Relaxed structures from a DFT study of B on O's site in HfO2 (Pca21)

They can include metastable forms and reference structures, such as a clean host or a free molecule. Learned potentials proposed many of the starting structures, and made any amorphous part.

A periodic cell (BHf32O63, charge +3), relaxed in r2SCAN:
96
Lattice="10.4923 0 0 5.2462 -10.0601 0 5.2462 0 -10.1175" pbc="T T T"
Hf 15.928 -8.91 -10.111
Hf 8.029 -1.151 -10.096
O 19.78 -9.847 -8.85
O 14.464 -4.926 -8.896
O 14.548 -9.884 -8.804
O 11.841 -5.682 -8.821
O 17.142 -5.218 -8.834
O 9.234 -4.802 -8.841
O 11.896 -0.223 -8.843
O 6.628 -0.068 -8.841
O 13.505 -7.263 -8.367
B 12.136 -6.985 -8.377
O 16.391 -7.874 -8.314
O 8.623 -7.261 -8.321
O 11.199 -3.016 -8.317
O 5.93 -2.841 -8.314
O 13.798 -2.169 -8.3
O 8.556 -2.144 -8.291
Hf 18.151 -8.914 -7.57
Hf 15.61 -6.161 -7.555
Hf 7.653 -3.818 -7.577
Hf 10.349 -1.252 -7.572
Hf 5.034 -1.17 -7.581
Hf 10.09 -6.123 -7.452
Hf 12.969 -3.808 -7.502
Hf 13.01 -9.104 -7.444
O 14.362 -9.986 -6.272
O 9.07 -9.867 -6.32
O 6.4 -5.214 -6.306
O 11.66 -5.205 -6.334
O 8.979 -4.858 -6.287
O 14.303 -4.883 -6.324
O 6.456 -0.232 -6.316
O 11.695 -0.202 -6.315
O 14.974 -7.278 -5.882
O 7.137 -7.883 -5.792
O 12.413 -7.939 -5.765
O 7.144 -2.873 -5.755
O 12.421 -2.845 -5.786
O 4.515 -2.183 -5.801
O 9.784 -2.24 -5.793
O 9.742 -7.216 -5.726
Hf 10.664 -8.898 -5.039
Hf 15.911 -8.897 -5.039
Hf 7.983 -6.23 -4.972
Hf 13.284 -6.242 -5.039
Hf 10.666 -3.868 -5.021
Hf 5.389 -3.839 -5.026
Hf 8.047 -1.24 -4.993
Hf 13.287 -1.154 -5.034
O 14.535 -9.884 -3.776
O 9.272 -9.849 -3.778
O 6.641 -5.201 -3.769
O 11.925 -5.225 -3.792
O 9.29 -4.86 -3.813
O 14.526 -4.86 -3.79
O 6.651 -0.198 -3.791
O 11.909 -0.184 -3.778
O 5.971 -7.869 -3.276
O 11.21 -7.889 -3.265
O 13.845 -7.219 -3.263
O 11.215 -2.865 -3.251
O 3.345 -2.171 -3.255
O 8.563 -7.164 -3.159
O 5.952 -2.836 -3.241
O 8.599 -2.18 -3.229
Hf 10.383 -6.187 -2.566
Hf 7.696 -8.881 -2.507
Hf 12.944 -8.892 -2.532
Hf 5.072 -6.213 -2.513
Hf 7.68 -3.829 -2.538
Hf 12.957 -3.847 -2.524
Hf 10.341 -1.185 -2.527
Hf 5.07 -1.149 -2.53
O 14.343 -9.863 -1.268
O 11.726 -5.222 -1.257
O 3.843 -4.843 -1.261
O 9.156 -4.765 -1.34
O 1.214 -0.187 -1.261
O 6.47 -0.204 -1.262
O 9.078 -9.863 -1.235
O 6.484 -5.194 -1.246
O 7.115 -7.86 -0.707
O 12.408 -7.897 -0.717
O 4.533 -7.203 -0.713
O 9.803 -7.203 -0.729
O 7.151 -2.868 -0.702
O 1.922 -2.844 -0.711
O 4.521 -2.163 -0.713
O 9.793 -2.151 -0.699
Hf 8.146 -6.149 -0.242
Hf 5.367 -8.931 -0.075
Hf 13.279 -6.204 -0.004
Hf 5.357 -3.816 -0.042
Hf 10.682 -3.84 -0.005
Hf 8.044 -1.181 -0.009

A periodic cell (BHf64O127, charge +3), relaxed in r2SCAN:
192
Lattice="0 10.0601 10.1175 0 10.0601 -10.1175 -10.4923 10.0601 0" pbc="T T T"
O -1.196 10.266 -8.861
O -6.464 15.28 -8.855
O -3.841 14.878 -8.848
O -9.12 20.064 -8.846
O -1.841 12.853 -8.324
O -7.198 17.977 -8.277
Hf -0.214 8.863 -7.578
Hf -2.819 11.2 -7.577
Hf -5.436 13.907 -7.578
Hf -8.054 16.25 -7.58
O -1.419 10.239 -6.321
O -4.065 14.895 -6.312
O -6.686 15.255 -6.338
O -1.49 15.273 -6.28
O -9.29 19.89 -6.315
O -6.647 20.224 -6.257
O -0.723 7.872 -5.788
O -3.345 12.22 -5.787
O -5.966 12.907 -5.759
O -8.586 17.232 -5.753
O -3.352 17.275 -5.797
O -5.969 17.91 -5.776
O -8.583 22.246 -5.752
O -0.751 12.897 -5.747
Hf -5.084 11.22 -5.056
Hf -7.714 13.908 -5.057
Hf -10.344 16.244 -5.058
Hf -5.087 16.255 -5.056
Hf -2.464 8.875 -5.044
Hf -2.508 13.878 -4.991
Hf -7.699 18.875 -4.989
Hf -10.333 21.28 -5.02
O -1.211 5.206 -3.784
O -3.849 9.861 -3.788
O -1.225 10.245 -3.789
O -6.469 10.254 -3.777
O -9.096 14.891 -3.788
O -3.844 14.905 -3.779
O -6.468 15.268 -3.829
O -1.216 15.257 -3.78
O -9.091 19.923 -3.788
O -3.828 19.928 -3.793
O -6.45 20.291 -3.771
O -9.078 24.952 -3.79
O -4.536 12.237 -3.269
O -9.793 17.27 -3.25
O -1.913 17.931 -3.259
O -7.153 22.954 -3.264
O -1.919 7.88 -3.248
O -7.18 12.945 -3.193
O -1.937 12.908 -3.215
O -4.541 17.258 -3.242
O -7.16 17.943 -3.218
O -9.794 22.286 -3.242
Hf -5.381 13.931 -2.58
Hf -8.071 16.279 -2.56
Hf -0.174 3.837 -2.528
Hf -2.8 6.202 -2.525
Hf -5.434 8.878 -2.513
Hf -0.184 8.899 -2.534
Hf -8.045 11.23 -2.529
Hf -2.811 11.215 -2.512
Hf -0.177 13.905 -2.504
Hf -2.795 16.264 -2.511
Hf -5.401 18.944 -2.507
Hf -8.041 21.282 -2.513
O -1.409 5.207 -1.261
O -4.051 9.859 -1.257
O -1.426 10.229 -1.262
O -4.036 14.889 -1.256
O -6.602 15.344 -1.35
O -1.417 15.275 -1.254
O -9.289 19.916 -1.261
O -4.027 19.932 -1.26
O -6.662 20.303 -1.256
O -9.287 24.961 -1.26
O -6.677 10.252 -1.233
O -9.26 14.915 -1.249
O -0.706 2.851 -0.71
O -3.336 7.195 -0.712
O -5.972 7.889 -0.695
O -0.72 7.876 -0.727
O -8.617 12.249 -0.707
O -3.353 12.217 -0.703
O -5.956 12.915 -0.742
O -0.719 12.904 -0.704
O -8.588 17.24 -0.702
O -3.339 17.261 -0.71
O -0.717 17.949 -0.724
O -5.95 17.953 -0.691
O -8.583 22.284 -0.716
O -3.33 22.288 -0.721
O -5.956 22.97 -0.72
O -8.581 27.326 -0.717
Hf -7.604 13.968 -0.251
Hf -10.369 11.172 -0.101
Hf -2.462 3.851 -0.007
Hf -5.083 6.184 -0.007
Hf -7.705 8.872 0.021
Hf -2.475 8.891 0.01
Hf -5.078 11.212 0.009
Hf -2.457 13.906 0.006
Hf -10.381 16.305 -0.038
Hf -5.064 16.272 0.007
Hf -7.698 18.944 -0.001
Hf -2.458 18.941 -0.002
Hf -10.328 21.28 0.012
Hf -5.082 21.293 0.012
Hf -7.703 23.966 0.012
Hf -10.327 26.318 0.006
O -6.522 15.179 1.21
O -1.251 5.241 1.277
O -3.845 9.88 1.271
O -1.214 10.227 1.265
O -6.462 10.25 1.318
O -9.124 14.461 1.31
O -3.841 14.903 1.275
O -1.218 15.276 1.274
O -9.094 19.883 1.273
O -3.836 19.912 1.267
O -6.462 20.293 1.272
O -9.089 24.96 1.268
O -4.557 7.194 1.8
O -1.914 7.873 1.802
O -4.635 12.248 1.808
O -7.479 12.865 1.766
O -1.949 12.908 1.816
B -8.836 13.163 1.768
O -9.782 17.114 1.802
O -4.568 17.233 1.825
O -7.174 17.931 1.823
O -1.94 17.954 1.808
O -9.795 22.273 1.815
O -4.524 22.288 1.814
O -7.167 22.959 1.811
O -9.786 27.35 1.797
Hf -2.847 6.22 2.528
Hf -0.181 8.857 2.529
Hf -2.808 11.231 2.545
Hf -0.186 13.9 2.534
Hf -2.794 16.264 2.542
Hf -5.423 18.94 2.537
Hf -8.054 21.277 2.537
Hf -5.408 8.853 2.555
Hf -5.37 13.96 2.566
Hf -8.023 16.319 2.617
Hf -0.393 3.935 2.661
Hf -7.997 11.022 2.674
O -4.053 9.875 3.8
O -1.422 10.22 3.772
O -9.328 14.915 3.793
O -4.058 14.899 3.797
O -6.674 15.237 3.785
O -1.434 15.262 3.802
O -9.294 19.909 3.795
O -4.043 19.917 3.794
O -6.662 20.298 3.801
O -9.306 24.951 3.792
O -0.708 7.859 4.328
O -3.35 12.237 4.334
O -6.006 12.856 4.253
O -0.718 12.898 4.341
O -8.569 17.261 4.346
O -3.338 17.254 4.347
O -5.97 17.928 4.335
O -8.579 22.273 4.348
Hf -2.458 8.879 5.059
Hf -5.075 11.227 5.084
Hf -7.711 13.889 5.092
Hf -2.446 13.903 5.077
Hf -10.334 16.261 5.107
Hf -5.075 16.276 5.089
Hf -7.696 18.963 5.076
Hf -10.324 21.279 5.056
O -1.214 10.235 6.313
O -3.832 14.902 6.323
O -6.457 15.255 6.315
O -9.083 19.924 6.327
O -4.533 12.239 6.854
O -1.909 12.911 6.876
O -9.782 17.252 6.868
O -4.549 17.257 6.884
O -7.162 17.937 6.871
O -9.792 22.275 6.878
Hf -0.179 8.864 7.569
Hf -2.807 11.235 7.584
Hf -5.418 13.91 7.6
Hf -8.039 16.254 7.602
O -1.402 10.252 8.838
O -6.656 15.271 8.85
O -9.29 19.915 8.844
O -4.03 14.89 8.852

A periodic cell (BHf32O63, charge +3), relaxed in r2SCAN:
96
Lattice="10.4923 0 0 5.2462 -10.0601 0 5.2462 0 -10.1175" pbc="T T T"
Hf 15.925 -8.887 -10.115
Hf 8.084 -1.185 -10.114
O 9.273 -4.879 -8.853
O 6.654 -0.014 -8.899
O 14.57 -9.894 -8.827
O 11.917 -5.247 -8.816
O 17.166 -5.242 -8.848
O 14.53 -4.812 -8.846
O 11.915 -0.222 -8.846
O 19.846 -9.463 -8.743
B 9.731 -8.15 -8.393
O 16.434 -7.872 -8.292
O 13.754 -7.221 -8.325
O 11.213 -2.889 -8.315
O 5.961 -2.832 -8.315
O 8.566 -2.17 -8.298
O 13.841 -2.035 -8.325
O 8.655 -7.297 -8.18
Hf 15.539 -6.186 -7.57
Hf 7.679 -3.857 -7.587
Hf 12.986 -3.795 -7.579
Hf 10.311 -1.233 -7.572
Hf 13.052 -8.946 -7.535
Hf 10.394 -6.004 -7.478
Hf 5.108 -1.196 -7.524
Hf 17.968 -8.974 -7.443
O 9.041 -9.882 -6.318
O 14.303 -9.895 -6.282
O 6.458 -5.229 -6.329
O 11.749 -5.121 -6.283
O 9.103 -4.817 -6.334
O 14.328 -4.838 -6.317
O 6.46 -0.163 -6.331
O 11.612 -0.18 -6.284
O 12.353 -7.81 -5.914
O 9.808 -7.166 -5.773
O 15.008 -7.222 -5.794
O 7.167 -2.87 -5.787
O 12.425 -2.803 -5.805
O 4.573 -2.181 -5.805
O 9.785 -2.177 -5.76
O 7.121 -7.883 -5.708
Hf 10.68 -8.856 -5.051
Hf 15.867 -8.87 -4.962
Hf 8.061 -6.2 -5.046
Hf 13.3 -6.198 -5.044
Hf 5.431 -3.876 -5.044
Hf 10.689 -3.811 -5.004
Hf 8.033 -1.214 -5.015
Hf 13.309 -1.18 -5.018
O 9.327 -9.873 -3.791
O 14.528 -9.901 -3.753
O 6.661 -5.255 -3.789
O 11.928 -5.212 -3.779
O 14.545 -4.85 -3.787
O 9.29 -4.842 -3.802
O 6.68 -0.174 -3.794
O 11.935 -0.178 -3.815
O 11.245 -7.873 -3.271
O 8.609 -7.207 -3.268
O 13.859 -7.229 -3.281
O 5.987 -2.864 -3.261
O 3.37 -2.175 -3.255
O 11.242 -2.855 -3.238
O 8.599 -2.203 -3.236
O 5.95 -7.945 -3.136
Hf 7.786 -8.912 -2.574
Hf 12.959 -8.883 -2.511
Hf 5.092 -6.208 -2.518
Hf 10.344 -6.201 -2.533
Hf 7.711 -3.895 -2.541
Hf 12.982 -3.852 -2.526
Hf 5.113 -1.185 -2.526
Hf 10.331 -1.209 -2.533
O 9.125 -9.866 -1.252
O 11.745 -5.231 -1.266
O 3.859 -4.85 -1.271
O 9.117 -4.827 -1.27
O 1.319 -0.28 -1.339
O 6.489 -0.193 -1.263
O 14.374 -9.888 -1.228
O 6.48 -5.228 -1.248
O 7.209 -7.882 -0.742
O 12.429 -7.887 -0.703
O 4.529 -7.211 -0.7
O 9.811 -7.194 -0.718
O 1.951 -2.882 -0.696
O 7.168 -2.875 -0.728
O 4.561 -2.184 -0.717
O 9.803 -2.161 -0.7
Hf 5.552 -8.923 -0.268
Hf 13.264 -6.161 -0.058
Hf 8.003 -1.234 -0.05
Hf 8.078 -6.186 -0.003
Hf 5.418 -3.881 0.001
Hf 10.69 -3.853 -0.007

A periodic cell (BHf64O127, charge +3), relaxed in r2SCAN:
192
Lattice="0 10.0601 10.1175 0 10.0601 -10.1175 -10.4923 10.0601 0" pbc="T T T"
O -3.824 14.875 -8.856
O -6.461 15.3 -8.851
O -1.158 10.674 -8.744
B -0.773 11.981 -8.392
O -7.188 17.987 -8.282
O -1.853 12.824 -8.181
Hf -5.446 13.943 -7.575
Hf -8.045 16.276 -7.579
Hf -0.16 8.861 -7.509
Hf -3.026 11.147 -7.45
O -1.472 10.24 -6.314
O -4.034 14.904 -6.323
O -6.665 15.294 -6.326
O -9.285 19.968 -6.335
O -8.642 22.364 -5.901
O -0.698 7.897 -5.783
O -5.972 12.932 -5.778
O -0.712 12.95 -5.764
O -8.589 17.278 -5.775
O -3.337 17.271 -5.786
O -5.953 17.947 -5.767
O -3.382 12.24 -5.731
Hf -7.706 13.932 -5.057
Hf -2.465 8.882 -5.004
Hf -5.138 11.271 -4.989
Hf -2.459 13.922 -5.028
Hf -10.323 16.254 -5.045
Hf -5.08 16.265 -5.046
Hf -7.69 18.922 -5.017
Hf -10.332 21.321 -5.034
O -1.214 5.228 -3.792
O -3.838 9.889 -3.778
O -6.465 10.239 -3.772
O -1.203 10.256 -3.789
O -9.096 14.893 -3.78
O -3.845 14.895 -3.792
O -6.471 15.287 -3.789
O -1.221 15.282 -3.795
O -3.827 19.944 -3.78
O -9.073 19.956 -3.805
O -6.447 20.305 -3.786
O -9.072 24.978 -3.773
O -7.16 12.913 -3.267
O -9.77 22.319 -3.276
O -7.152 22.967 -3.271
O -1.908 7.893 -3.248
O -4.561 12.235 -3.207
O -1.921 12.921 -3.247
O -9.782 17.274 -3.248
O -4.539 17.265 -3.249
O -1.921 17.937 -3.245
O -7.167 17.95 -3.229
Hf -7.997 11.215 -2.581
Hf -0.173 3.864 -2.531
Hf -2.8 6.218 -2.542
Hf -5.413 8.883 -2.508
Hf -0.165 8.9 -2.517
Hf -2.797 11.244 -2.505
Hf -5.43 13.932 -2.514
Hf -0.169 13.926 -2.515
Hf -2.805 16.244 -2.539
Hf -8.054 16.267 -2.514
Hf -5.415 18.945 -2.52
Hf -8.037 21.299 -2.517
O -1.416 5.228 -1.275
O -4.035 9.873 -1.251
O -1.413 10.251 -1.261
O -4.045 14.917 -1.263
O -6.667 15.291 -1.259
O -1.415 15.295 -1.264
O -9.277 19.94 -1.267
O -4.03 19.941 -1.257
O -6.652 20.318 -1.262
O -9.284 24.97 -1.255
O -6.652 10.264 -1.248
O -9.292 14.902 -1.24
O -0.73 2.854 -0.704
O -3.336 7.201 -0.721
O -5.961 7.891 -0.705
O -0.71 7.887 -0.718
O -8.57 12.241 -0.745
O -3.335 12.245 -0.702
O -5.969 12.936 -0.701
O -0.712 12.928 -0.717
O -8.584 17.261 -0.699
O -3.342 17.267 -0.731
O -5.952 17.955 -0.708
O -0.717 17.973 -0.704
O -8.58 22.304 -0.725
O -3.325 22.3 -0.691
O -5.955 22.983 -0.717
O -8.566 27.32 -0.69
Hf -10.216 11.196 -0.27
Hf -2.485 3.912 -0.071
Hf -5.078 6.202 -0.003
Hf -7.679 8.884 0.015
Hf -2.453 8.895 0.01
Hf -5.071 11.246 0.007
Hf -7.697 13.935 0.001
Hf -2.456 13.932 0.011
Hf -10.328 16.283 0.01
Hf -5.098 16.256 0.007
Hf -2.512 18.895 -0.043
Hf -7.703 18.963 -0.002
Hf -10.325 21.305 0.012
Hf -5.09 21.301 0.002
Hf -7.707 23.981 0.014
Hf -10.316 26.332 0
O -9.106 10.066 1.217
O -1.237 5.178 1.265
O -3.829 9.878 1.277
O -6.432 10.238 1.285
O -1.213 10.256 1.271
O -9.104 14.857 1.315
O -3.839 14.925 1.265
O -6.475 15.266 1.27
O -1.222 15.332 1.274
O -9.085 19.935 1.265
O -3.85 19.916 1.273
O -6.465 20.318 1.272
O -9.09 24.991 1.271
O -4.554 7.191 1.804
O -1.921 7.88 1.81
O -4.569 12.244 1.82
O -7.269 12.893 1.798
O -1.927 12.942 1.818
O -9.807 17.235 1.831
O -4.534 17.279 1.798
O -7.18 17.946 1.805
O -1.912 18.094 1.798
O -9.793 22.313 1.812
O -4.549 22.308 1.828
O -7.172 22.993 1.819
O -9.785 27.379 1.809
Hf -2.824 6.223 2.533
Hf -5.394 8.875 2.548
Hf -0.181 8.897 2.536
Hf -2.802 11.25 2.538
Hf -5.43 13.919 2.545
Hf -0.184 13.936 2.539
Hf -2.801 16.295 2.528
Hf -5.475 18.924 2.531
Hf -8.06 21.306 2.545
Hf -0.131 4.057 2.644
Hf -7.94 11.175 2.587
Hf -8.039 16.286 2.553
O -1.407 5.246 3.792
O -4.045 9.885 3.808
O -6.656 10.237 3.816
O -1.43 10.261 3.799
O -4.048 14.927 3.773
O -6.676 15.269 3.8
O -1.426 15.302 3.795
O -4.126 19.934 3.839
O -9.311 19.953 3.782
O -6.695 20.313 3.811
O -9.288 24.979 3.799
O -9.276 14.975 3.853
O -3.34 12.253 4.346
O -5.982 12.899 4.324
O -8.588 17.293 4.338
O -3.332 17.289 4.327
O -5.976 17.932 4.322
O -0.712 7.913 4.363
O -0.708 12.939 4.353
O -8.593 22.303 4.367
Hf -2.468 8.9 5.063
Hf -5.06 11.244 5.085
Hf -7.701 13.924 5.08
Hf -2.452 13.932 5.061
Hf -10.32 16.325 5.12
Hf -5.081 16.269 5.063
Hf -7.71 18.95 5.065
Hf -10.337 21.299 5.066
O -1.223 10.254 6.339
O -3.838 14.911 6.316
O -6.452 15.279 6.324
O -9.087 19.941 6.291
O -4.529 12.238 6.884
O -1.92 12.932 6.881
O -9.78 17.266 6.894
O -4.534 17.276 6.862
O -7.161 17.95 6.878
O -9.806 22.254 6.946
Hf -0.196 8.865 7.562
Hf -2.796 11.253 7.6
Hf -5.428 13.917 7.59
Hf -8.024 16.266 7.612
O -4.019 14.894 8.845
O -9.213 19.852 8.773
O -1.388 10.243 8.886
O -6.648 15.278 8.855

A periodic cell (BHf32O63, charge +3), relaxed in r2SCAN:
96
Lattice="10.4923 0 0 5.2462 -10.0601 0 5.2462 0 -10.1175" pbc="T T T"
Hf 15.914 -8.895 -10.101
Hf 13.28 -1.181 -10.115
Hf 8.031 -1.147 -10.087
O 11.78 -5.751 -8.877
O 14.454 -4.912 -8.894
O 14.546 -9.896 -8.8
O 19.773 -9.85 -8.824
O 17.133 -5.219 -8.841
O 9.237 -4.814 -8.843
O 11.893 -0.215 -8.834
O 6.624 -0.126 -8.823
B 12.07 -7.152 -8.699
O 13.468 -7.292 -8.392
O 16.384 -7.875 -8.301
O 8.62 -7.259 -8.322
O 11.21 -3.023 -8.322
O 5.933 -2.856 -8.302
O 8.568 -2.158 -8.293
O 13.801 -2.168 -8.289
Hf 18.156 -8.911 -7.559
Hf 15.6 -6.166 -7.554
Hf 7.665 -3.832 -7.578
Hf 5.042 -1.179 -7.571
Hf 10.35 -1.25 -7.568
Hf 13.006 -9.095 -7.457
Hf 10.139 -6.141 -7.481
Hf 12.968 -3.805 -7.489
O 11.667 -5.194 -6.353
O 14.358 -9.974 -6.268
O 9.075 -9.867 -6.306
O 6.412 -5.225 -6.317
O 9.004 -4.873 -6.31
O 14.314 -4.881 -6.328
O 6.458 -0.23 -6.304
O 11.693 -0.201 -6.304
O 14.976 -7.275 -5.871
O 7.139 -7.887 -5.768
O 12.377 -7.915 -5.815
O 12.418 -2.842 -5.782
O 4.517 -2.183 -5.787
O 9.783 -2.235 -5.793
O 9.749 -7.219 -5.739
O 7.157 -2.884 -5.748
Hf 13.277 -6.24 -5.057
Hf 10.665 -8.897 -5.034
Hf 15.91 -8.898 -5.024
Hf 7.996 -6.225 -4.984
Hf 10.662 -3.866 -5.027
Hf 5.395 -3.843 -5.032
Hf 8.046 -1.236 -4.988
Hf 13.289 -1.154 -5.03
O 14.543 -9.885 -3.767
O 9.264 -9.835 -3.76
O 6.637 -5.201 -3.789
O 11.919 -5.219 -3.807
O 9.285 -4.859 -3.824
O 14.519 -4.849 -3.799
O 6.655 -0.189 -3.78
O 11.922 -0.176 -3.77
O 11.215 -7.878 -3.27
O 13.843 -7.225 -3.289
O 5.978 -7.873 -3.226
O 11.215 -2.855 -3.249
O 5.955 -2.829 -3.244
O 3.346 -2.159 -3.244
O 8.605 -2.172 -3.22
O 8.552 -7.156 -3.136
Hf 10.389 -6.18 -2.571
Hf 7.679 -3.826 -2.554
Hf 7.708 -8.896 -2.514
Hf 12.947 -8.888 -2.516
Hf 5.061 -6.202 -2.521
Hf 12.962 -3.846 -2.536
Hf 5.074 -1.152 -2.516
Hf 10.344 -1.173 -2.505
O 9.186 -4.719 -1.353
O 14.318 -9.869 -1.252
O 6.505 -5.191 -1.271
O 11.74 -5.213 -1.267
O 3.852 -4.833 -1.264
O 1.213 -0.125 -1.251
O 9.067 -9.843 -1.219
O 6.452 -0.193 -1.249
O 12.389 -7.888 -0.713
O 4.504 -7.21 -0.745
O 9.794 -7.178 -0.732
O 7.158 -2.872 -0.702
O 1.917 -2.828 -0.721
O 4.529 -2.163 -0.705
O 9.808 -2.127 -0.674
O 7.081 -7.793 -0.474
Hf 8.187 -6.073 -0.226
Hf 5.345 -8.914 -0.03
Hf 13.279 -6.199 -0.006
Hf 5.363 -3.831 -0.047
Hf 10.7 -3.825 -0.008

A periodic cell (BHf32O63, charge +2, atomic moments summing to 0.7 μB), relaxed in r2SCAN:
96
Lattice="10.4923 0 0 5.2462 -10.0601 0 5.2462 0 -10.1175" pbc="T T T"
Hf 8.017 -1.147 -10.101
O 19.79 -9.848 -8.855
O 14.481 -4.932 -8.895
O 9.229 -4.803 -8.85
O 11.897 -0.211 -8.852
O 14.544 -9.875 -8.815
O 11.877 -5.493 -8.766
O 17.14 -5.213 -8.837
O 6.644 -0.043 -8.841
B 12.033 -6.961 -8.453
O 13.456 -7.254 -8.403
O 16.368 -7.869 -8.327
O 8.6 -7.254 -8.334
O 11.174 -2.97 -8.326
O 5.928 -2.833 -8.325
O 13.791 -2.191 -8.311
O 8.539 -2.14 -8.297
Hf 18.146 -8.906 -7.583
Hf 15.589 -6.161 -7.564
Hf 7.653 -3.821 -7.584
Hf 5.017 -1.176 -7.587
Hf 10.333 -1.237 -7.583
Hf 10.114 -6.14 -7.468
Hf 12.926 -3.864 -7.549
Hf 12.993 -9.046 -7.438
O 14.335 -9.97 -6.284
O 9.04 -9.875 -6.33
O 6.388 -5.208 -6.317
O 11.653 -5.209 -6.285
O 14.287 -4.871 -6.333
O 8.981 -4.843 -6.286
O 6.43 -0.213 -6.327
O 11.673 -0.192 -6.329
O 14.948 -7.274 -5.895
O 17.61 -7.872 -5.814
O 9.729 -7.232 -5.754
O 7.13 -2.867 -5.764
O 12.399 -2.849 -5.807
O 4.511 -2.175 -5.798
O 9.769 -2.223 -5.795
O 12.407 -7.948 -5.72
Hf 15.891 -8.892 -5.061
Hf 13.267 -1.178 -5.054
Hf 10.648 -8.9 -5.036
Hf 7.983 -6.224 -4.992
Hf 13.259 -6.224 -5.043
Hf 10.654 -3.856 -5.02
Hf 5.376 -3.838 -5.036
Hf 8.031 -1.233 -5.006
O 9.269 -9.873 -3.793
O 14.52 -9.882 -3.786
O 6.637 -5.201 -3.784
O 11.91 -5.222 -3.772
O 9.279 -4.86 -3.806
O 14.515 -4.86 -3.802
O 6.643 -0.204 -3.791
O 11.886 -0.198 -3.802
O 5.956 -7.867 -3.318
O 11.19 -7.897 -3.253
O 13.824 -7.217 -3.265
O 3.329 -2.179 -3.263
O 8.565 -7.187 -3.216
O 11.198 -2.857 -3.248
O 5.936 -2.847 -3.244
O 8.58 -2.183 -3.24
Hf 7.691 -8.903 -2.559
Hf 10.357 -6.194 -2.557
Hf 12.938 -8.893 -2.532
Hf 5.059 -6.217 -2.536
Hf 7.673 -3.838 -2.534
Hf 12.938 -3.844 -2.515
Hf 5.062 -1.161 -2.529
Hf 10.322 -1.171 -2.521
O 9.07 -9.873 -1.253
O 14.331 -9.859 -1.266
O 6.455 -5.212 -1.258
O 3.828 -4.838 -1.269
O 9.116 -4.789 -1.327
O 1.203 -0.19 -1.263
O 6.458 -0.205 -1.265
O 11.702 -5.22 -1.249
O 7.136 -7.884 -0.842
O 12.396 -7.893 -0.722
O 4.517 -7.195 -0.749
O 9.786 -7.207 -0.743
O 7.142 -2.871 -0.707
O 1.907 -2.844 -0.711
O 4.511 -2.171 -0.716
O 9.778 -2.165 -0.714
Hf 8.089 -6.196 -0.217
Hf 5.418 -8.864 -0.057
Hf 10.665 -8.905 -0.005
Hf 13.271 -6.202 -0.008
Hf 10.658 -3.85 0
Hf 5.359 -3.834 -0.035
Hf 8.045 -1.178 -0.008

A periodic cell (BHf32O63, charge +5), relaxed in r2SCAN:
96
Lattice="10.4923 0 0 5.2462 -10.0601 0 5.2462 0 -10.1175" pbc="T T T"
Hf 15.972 -8.925 -10.07
Hf 18.467 -6.16 -10.057
Hf 10.557 -3.766 -10.084
Hf 15.929 -3.808 -10.113
Hf 8.039 -1.148 -10.068
Hf 13.595 -6.218 -10.007
O 11.5 -6.199 -9.029
O 11.904 -9.948 -8.841
O 14.617 -9.918 -8.812
O 19.799 -9.886 -8.844
O 17.136 -5.197 -8.8
O 9.216 -4.785 -8.802
O 14.508 -4.838 -8.782
O 11.941 -0.223 -8.829
O 5.999 -2.756 -8.359
O 16.543 -7.854 -8.319
O 8.756 -7.285 -8.33
O 13.925 -7.272 -8.291
O 11.282 -3.024 -8.287
O 8.607 -2.148 -8.285
O 13.847 -2.128 -8.345
Hf 18.198 -8.893 -7.557
Hf 7.662 -3.8 -7.553
Hf 10.386 -1.247 -7.551
Hf 5.089 -1.145 -7.551
Hf 13.148 -8.955 -7.493
Hf 15.621 -6.221 -7.49
Hf 10.165 -6.081 -7.411
Hf 13.117 -3.63 -7.289
O 11.728 -5.114 -6.423
O 9.134 -9.854 -6.298
O 14.396 -9.92 -6.289
O 14.347 -4.902 -6.268
O 9.029 -4.814 -6.267
O 6.513 -0.192 -6.319
O 11.74 -0.193 -6.302
O 6.448 -5.202 -6.248
O 12.278 -7.798 -6.011
O 4.399 -2.285 -5.922
O 7.145 -7.873 -5.77
O 14.979 -7.264 -5.759
O 7.101 -2.826 -5.763
O 9.77 -2.196 -5.768
O 9.736 -7.174 -5.715
O 12.362 -2.783 -5.655
Hf 10.669 -8.88 -5.053
Hf 13.225 -6.214 -5.086
Hf 15.927 -8.901 -5.013
Hf 7.99 -6.212 -4.964
Hf 10.632 -3.853 -5.01
Hf 5.413 -3.828 -5.011
Hf 8.034 -1.19 -5.029
Hf 13.291 -1.093 -4.996
O 14.507 -9.885 -3.786
O 9.26 -9.826 -3.769
O 11.878 -5.225 -3.817
O 9.254 -4.838 -3.763
O 14.461 -4.804 -3.812
O 6.624 -0.186 -3.798
O 11.9 -0.171 -3.761
O 6.606 -5.204 -3.7
O 11.227 -7.861 -3.299
O 13.817 -7.214 -3.281
O 5.951 -7.877 -3.209
O 8.557 -7.183 -3.17
O 11.18 -2.884 -3.21
O 5.943 -2.844 -3.211
O 3.343 -2.151 -3.241
O 8.562 -2.194 -3.24
Hf 4.984 -6.166 -2.673
Hf 10.312 -1.206 -2.557
Hf 7.712 -8.882 -2.527
Hf 12.91 -8.889 -2.541
Hf 10.344 -6.183 -2.544
Hf 7.721 -3.83 -2.506
Hf 12.93 -3.838 -2.522
Hf 5.056 -1.147 -2.518
O 14.311 -9.89 -1.281
O 3.826 -4.889 -1.26
O 1.214 -0.213 -1.262
O 6.458 -0.202 -1.251
O 9.04 -9.834 -1.212
O 11.7 -5.212 -1.242
O 9.105 -4.83 -1.235
O 6.366 -5.433 -1.087
O 12.487 -7.88 -0.719
O 9.821 -7.248 -0.723
O 7.114 -2.957 -0.696
O 1.933 -2.84 -0.704
O 9.765 -2.158 -0.731
O 4.517 -2.137 -0.689
O 6.969 -7.741 -0.579
O 4.691 -7.161 -0.635
B 5.988 -6.622 -0.272
Hf 5.299 -9.124 -0.106
Hf 8.008 -1.238 -0.007
